Relaxed structures from a DFT study of H on N's site in BN (F-43m)

They can include metastable forms, forms that only their symmetry keeps from distorting, and reference structures, such as a clean host or a free molecule. Many lattices were held, and may come from another functional.

A supercell with the defect (32 B, 1 H and 31 N atoms, charge +1, net moment 1 μB), relaxed in r2SCAN:
64
Lattice="0 7.2267 0 -7.2267 0 0 0 0 7.2267" pbc="T T T"
B -5.415 5.422 0.014
B -3.616 7.222 0.014
N -2.712 0.903 0.903
N -4.537 2.693 0.902
N -0.909 2.716 0.896
N -6.323 4.518 0.903
N -2.706 4.513 0.903
N -4.493 6.3 0.915
N -0.887 6.344 0.902
H -6.045 0.625 1.181
B -1.808 0.004 1.802
B -3.616 1.791 1.811
B -5.424 3.614 1.802
B -1.82 3.627 1.812
B -7.211 5.422 1.811
B -3.601 5.408 1.812
B -0.114 1.92 1.878
B -5.34 7.147 1.886
N -4.493 0.891 2.733
N -0.887 0.904 2.689
N -6.324 2.693 2.689
N -2.712 2.708 2.706
N -4.515 4.506 2.711
N -0.902 4.519 2.706
N -6.311 6.3 2.733
N -2.699 6.322 2.711
B -5.415 1.791 3.61
B -1.815 1.815 3.618
B -3.614 3.612 3.612
B -0.008 3.622 3.618
B -5.414 5.408 3.625
B -1.805 5.421 3.612
B -7.211 7.222 3.61
B -3.601 7.221 3.625
N -6.323 0.903 4.514
N -2.706 0.903 4.519
N -4.52 2.708 4.513
N -0.904 2.71 4.513
N -6.323 4.513 4.52
N -2.71 4.516 4.516
N -4.515 6.322 4.526
N -0.902 6.326 4.513
B -5.424 0.004 5.418
B -3.607 1.815 5.411
B 0 1.806 5.407
B -5.414 3.627 5.406
B -1.809 3.616 5.416
B -3.614 5.421 5.421
B -0.008 5.414 5.411
B -1.82 7.22 5.406
N -4.537 0.904 6.339
N -0.909 0.91 6.316
N -6.33 2.716 6.316
N -2.712 2.71 6.322
N -4.52 4.519 6.324
N -0.904 4.519 6.322
N -6.324 6.344 6.339
N -2.712 6.326 6.324
B -5.347 1.92 7.112
B -0.114 7.154 7.112
B -1.819 1.806 7.226
B -3.607 3.622 7.218
B 0 3.625 7.226
B -1.815 5.414 7.218

A supercell with the defect (108 B, 1 H and 107 N atoms, charge +1, net moment 1 μB), relaxed in r2SCAN:
216
Lattice="0 10.84 0 -10.84 0 0 0 0 10.84" pbc="T T T"
B -3.618 -0.001 -0.001
B -5.42 1.805 0.002
B -3.618 3.615 -0.001
B -9.032 5.425 -0.001
B -1.808 5.425 -0.001
B -10.838 7.226 0.002
B -7.224 7.226 0.002
B -9.026 9.03 0.018
B -5.419 9.031 0.002
B -7.225 10.833 0.018
N -6.325 0.9 0.907
N -2.711 0.906 0.901
N -8.152 2.693 0.902
N -4.518 2.709 0.903
N -0.911 2.718 0.897
N -9.939 4.518 0.901
N -6.326 4.513 0.903
N -2.714 4.521 0.903
N -8.129 6.322 0.904
N -4.515 6.322 0.903
N -0.903 6.325 0.903
N -9.933 8.13 0.907
N -6.314 8.121 0.906
N -2.706 8.133 0.903
N -8.105 9.911 0.919
N -4.515 9.936 0.904
N -0.884 9.959 0.902
H -9.662 0.615 1.191
B -1.809 0.007 1.799
B -7.225 1.789 1.813
B -3.618 1.807 1.807
B -9.04 3.616 1.799
B -5.421 3.611 1.808
B -1.828 3.635 1.814
B -7.227 5.418 1.807
B -3.616 5.423 1.808
B 0 5.425 1.807
B -9.028 7.223 1.812
B -5.415 7.222 1.809
B -1.804 7.228 1.808
B -10.822 9.03 1.814
B -7.206 9.013 1.816
B -3.611 9.034 1.807
B -5.416 10.835 1.812
B -0.115 1.925 1.882
B -8.952 10.755 1.892
N -8.105 0.888 2.736
N -4.515 0.903 2.711
N -0.884 0.905 2.688
N -9.938 2.693 2.689
N -6.327 2.706 2.707
N -2.711 2.712 2.71
N -8.134 4.509 2.706
N -4.518 4.515 2.71
N -0.905 4.518 2.71
N -9.936 6.322 2.711
N -6.321 6.318 2.711
N -2.709 6.324 2.71
N -8.122 8.119 2.718
N -4.511 8.128 2.711
N -0.899 8.133 2.707
N -9.921 9.908 2.738
N -6.313 9.929 2.718
N -2.702 9.941 2.705
B -3.611 0 3.613
B -9.026 1.789 3.616
B -5.419 1.805 3.616
B -1.817 1.816 3.624
B -7.228 3.61 3.612
B -3.618 3.616 3.617
B -0.009 3.624 3.624
B -9.032 5.418 3.613
B -5.42 5.418 3.615
B -1.81 5.425 3.617
B -10.838 7.225 3.616
B -7.221 7.219 3.618
B -3.611 7.227 3.615
B -9.024 9.012 3.635
B -5.413 9.029 3.618
B -1.803 9.035 3.612
B -10.822 10.832 3.617
B -7.206 10.831 3.634
N -9.933 0.9 4.516
N -6.314 0.901 4.526
N -2.706 0.904 4.514
N -8.133 2.706 4.513
N -4.517 2.71 4.517
N -0.903 2.71 4.515
N -9.937 4.513 4.514
N -6.324 4.513 4.516
N -2.71 4.517 4.517
N -8.129 6.318 4.519
N -4.515 6.322 4.517
N -0.903 6.323 4.517
N -9.934 8.12 4.527
N -6.319 8.126 4.521
N -2.707 8.131 4.516
N -8.122 9.929 4.528
N -4.511 9.936 4.519
N -0.899 9.939 4.513
B -1.804 -0.001 5.419
B -10.838 1.805 5.421
B -7.224 1.805 5.421
B -3.614 1.808 5.421
B -9.032 3.611 5.419
B -5.42 3.614 5.42
B -1.81 3.617 5.422
B -7.225 5.418 5.42
B -3.614 5.421 5.421
B -0.002 5.421 5.421
B -9.031 7.221 5.426
B -5.418 7.225 5.422
B -1.807 7.227 5.42
B -10.838 9.031 5.421
B -7.221 9.028 5.427
B -3.611 9.032 5.42
B -9.028 10.835 5.424
B -5.415 10.838 5.425
N -8.129 0.903 6.325
N -4.515 0.903 6.325
N -0.903 0.903 6.322
N -9.937 2.709 6.322
N -6.323 2.71 6.323
N -2.71 2.71 6.323
N -8.13 4.515 6.322
N -4.517 4.516 6.323
N -0.904 4.517 6.323
N -9.936 6.322 6.325
N -6.323 6.322 6.325
N -2.71 6.323 6.323
N -8.129 8.128 6.329
N -4.515 8.13 6.325
N -0.903 8.13 6.323
N -9.936 9.936 6.325
N -6.321 9.936 6.329
N -2.709 9.937 6.322
B -7.227 0 7.229
B 0 -0.001 7.221
B -9.032 1.808 7.221
B -5.419 1.808 7.226
B -1.808 1.808 7.222
B -7.223 3.616 7.222
B -3.614 3.615 7.226
B -0.001 3.615 7.222
B -9.032 5.423 7.223
B -5.419 5.421 7.226
B -1.808 5.421 7.226
B -7.225 7.227 7.229
B -3.614 7.226 7.226
B -0.002 7.226 7.225
B -9.032 9.034 7.228
B -5.42 9.032 7.229
B -1.81 9.03 7.222
B -3.616 10.838 7.224
N -9.939 0.906 8.129
N -6.326 0.904 8.134
N -2.714 0.904 8.126
N -8.13 2.712 8.128
N -4.517 2.71 8.13
N -0.904 2.711 8.128
N -9.937 4.521 8.125
N -6.323 4.517 8.13
N -2.71 4.517 8.13
N -8.13 6.324 8.132
N -4.517 6.323 8.131
N -0.904 6.324 8.13
N -9.937 8.133 8.134
N -6.324 8.131 8.134
N -2.71 8.13 8.13
N -8.134 9.941 8.137
N -4.518 9.937 8.132
N -0.905 9.937 8.129
B -9.04 0.007 9.03
B -5.421 -0.001 9.036
B -7.217 1.816 9.023
B -3.618 1.808 9.032
B -0.002 1.81 9.017
B -9.026 3.635 9.012
B -5.418 3.617 9.03
B -1.809 3.616 9.031
B -7.223 5.425 9.03
B -3.614 5.421 9.032
B -0.001 5.425 9.031
B -9.032 7.228 9.036
B -5.42 7.227 9.033
B -1.81 7.224 9.03
B -7.228 9.035 9.037
B -3.618 9.03 9.03
B -0.009 9.023 9.023
B -1.828 10.833 9.012
N -4.518 0.903 9.938
N -0.911 0.91 9.929
N -9.943 2.72 9.926
N -6.325 2.709 9.937
N -2.711 2.71 9.936
N -8.13 4.518 9.935
N -4.517 4.516 9.937
N -0.904 4.518 9.936
N -9.937 6.325 9.938
N -6.323 6.323 9.937
N -2.71 6.324 9.936
N -8.133 8.134 9.941
N -4.517 8.13 9.937
N -0.903 8.132 9.937
N -6.327 9.94 9.941
N -2.711 9.937 9.935
N -8.152 0.905 9.954
N -9.938 9.958 9.954
B -8.963 1.923 10.724
B -0.115 10.765 10.722
B -1.822 1.809 10.838
B -7.217 3.623 10.831
B -0.002 3.63 10.836
B -5.419 5.421 10.839
B -3.614 7.226 10.839
B -1.817 9.023 10.831

A supercell with the defect (32 B, 1 H and 31 N atoms, charge +1, net moment 1 μB), relaxed in HSE06 with r2SCAN's correction to the forces for the k-mesh:
64
Lattice="0 7.1949 0 -7.1949 0 0 0 0 7.1949" pbc="T T T"
B -1.81 1.799 0
B 0.001 3.609 0.003
B -5.39 5.399 0.016
B -3.595 7.188 0.016
N -2.699 0.896 0.903
N -4.517 2.678 0.903
N -0.909 2.704 0.895
N -6.296 4.496 0.903
N -2.695 4.49 0.903
N -4.471 6.268 0.914
N -0.886 6.312 0.903
H -5.997 0.635 1.164
B -1.799 0.002 1.797
B -3.595 1.783 1.806
B -5.4 3.598 1.797
B -1.81 3.61 1.805
B -7.179 5.399 1.804
B -3.583 5.382 1.806
B -0.114 1.905 1.866
B -5.306 7.117 1.877
N -4.471 0.885 2.726
N -0.886 0.896 2.682
N -6.296 2.677 2.679
N -2.7 2.694 2.698
N -4.496 4.483 2.703
N -0.897 4.497 2.698
N -6.283 6.274 2.72
N -2.688 6.29 2.704
B -5.39 1.783 3.595
B -1.804 1.804 3.604
B -3.596 3.595 3.598
B -0.005 3.603 3.602
B -5.389 5.384 3.61
B -1.795 5.396 3.598
B -7.179 7.19 3.595
B -3.583 7.188 3.612
N -6.295 0.896 4.498
N -2.695 0.896 4.504
N -4.5 2.694 4.497
N -0.899 2.696 4.497
N -6.295 4.491 4.503
N -2.698 4.494 4.5
N -4.496 6.291 4.51
N -0.897 6.296 4.497
B -5.4 0.002 5.396
B -3.589 1.806 5.388
B 0.001 1.796 5.385
B -5.388 3.61 5.384
B -1.799 3.6 5.394
B -3.596 5.396 5.399
B -0.005 5.392 5.391
B -1.81 7.189 5.384
N -4.517 0.896 6.316
N -0.909 0.904 6.29
N -6.302 2.697 6.297
N -2.702 2.697 6.297
N -4.5 4.496 6.3
N -0.899 4.497 6.298
N -6.296 6.315 6.317
N -2.7 6.296 6.3
B -5.311 1.915 7.079
B -0.114 7.128 7.089
B -3.589 3.606 7.188
B -1.804 5.39 7.189

A supercell with the defect (32 B, 1 H and 31 N atoms, charge +1, net moment 1 μB), relaxed in PBEsol with r2SCAN's correction to the forces for the k-mesh:
64
Lattice="0 7.2134 0 -7.2134 0 0 0 0 7.2134" pbc="T T T"
B -1.813 1.804 0
B -7.211 3.618 0.001
B -5.403 5.412 0.015
B -3.606 7.208 0.015
N -2.706 0.899 0.905
N -4.528 2.686 0.906
N -0.908 2.709 0.896
N -6.311 4.508 0.905
N -2.701 4.502 0.905
N -4.486 6.287 0.916
N -0.886 6.329 0.906
H -6.047 0.636 1.168
B -1.803 0.003 1.801
B -3.606 1.789 1.809
B -5.411 3.608 1.801
B -1.813 3.618 1.81
B -7.197 5.412 1.809
B -3.592 5.397 1.811
B -0.109 1.912 1.873
B -5.326 7.131 1.886
N -4.486 0.888 2.73
N -0.886 0.898 2.688
N -6.31 2.686 2.687
N -2.707 2.7 2.705
N -4.506 4.496 2.71
N -0.899 4.508 2.705
N -6.3 6.288 2.729
N -2.695 6.307 2.71
B -5.403 1.789 3.605
B -1.808 1.81 3.612
B -3.604 3.604 3.607
B -0.005 3.613 3.612
B -5.401 5.397 3.62
B -1.799 5.409 3.608
B -7.197 7.209 3.605
B -3.592 7.206 3.62
N -6.311 0.899 4.51
N -2.701 0.899 4.515
N -4.511 2.7 4.509
N -0.901 2.703 4.508
N -6.311 4.502 4.515
N -2.704 4.505 4.512
N -4.506 6.307 4.521
N -0.899 6.312 4.509
B -5.411 0.003 5.409
B -7.211 1.803 5.399
B -3.599 1.81 5.403
B -5.401 3.619 5.398
B -1.803 3.609 5.408
B -3.604 5.41 5.413
B -0.005 5.405 5.404
B -1.813 7.207 5.399
N -4.528 0.898 6.331
N -0.908 0.907 6.308
N -6.319 2.707 6.31
N -2.708 2.703 6.314
N -4.511 4.508 6.317
N -0.901 4.509 6.314
N -6.31 6.33 6.331
N -2.707 6.312 6.317
B -5.333 1.917 7.1
B -0.109 7.144 7.105
B -3.599 3.614 7.207
B -1.808 5.405 7.207
